Trigonal Ni3Sn2P2 from first principles

Ni3Sn2P2 was modelled from Ni3Sn2S2 (R-3m) by replacing S by P.

PBEsol: plane-wave DFT, gave the structure
PET-MAD-S 1.6: machine-learned potential, relaxed for itself
r2SCAN: meta-GGA DFT, relaxed for itself

Computing times, on virtual CPUs of a shared Intel Xeon (Granite Rapids) server
Method | k-points | One run
PBEsol | 9×9×9 | 88 s on 1 CPU
r2SCAN | 9×9×9 | 2.5 min on 1 CPU
PET-MAD-S 1.6 | n/a | under 1 s on 1 CPU
One run is the wall time to compute the 7-atom cell from scratch, at fixed geometry with those k-points, plus any analysis of its bands, orbitals and charges, which differs between methods.

The density of states is a broadened average over interpolated bands, and can be 20% or more from the value at the Fermi level itself. The properties listed below are for a state with no moment on Ni. The formation energy's elemental references include orthorhombic P.

The crystal is trigonal (R-3m). Its primitive cell in JSON:
{"lattice_angstrom": [[2.6125, 1.5083, 4.4823], [-2.6125, 1.5083, 4.4823], [0.0, -3.0166, 4.4823]], "species": ["P", "P", "Ni", "Ni", "Ni", "Sn", "Sn"], "fractional": [[0.2126, 0.2126, 0.2126], [0.7874, 0.7874, 0.7874], [0.5, 0.5, 0.0], [0.0, 0.5, 0.5], [0.5, 0.0, 0.5], [0.0, 0.0, 0.0], [0.5, 0.5, 0.5]]}

Property | Method and value
Formation energy (eV/atom) | PBEsol gives −0.312, r2SCAN gives −0.218
Volume per atom (Å³) | PBEsol gives 15.14, PET-MAD-S 1.6 gives 15.56, r2SCAN gives 15.49
Bulk modulus (GPa) | PBEsol gives 118, PET-MAD-S 1.6 gives 100
Density of states at E_F (states/eV per atom) | PBEsol gives 0.58, r2SCAN gives 0.54
Shear modulus (GPa) | PBEsol gives 42, PET-MAD-S 1.6 gives 36
Debye temperature from elasticity (K) | PBEsol gives 321, PET-MAD-S 1.6 gives 297

It has no band gap in PBEsol.

At 0 K, PBEsol finds no imaginary vibration at the zone centre, though PET-MAD-S 1.6 finds it unstable, with imaginary vibration at the zone centre (down to 27i cm⁻¹).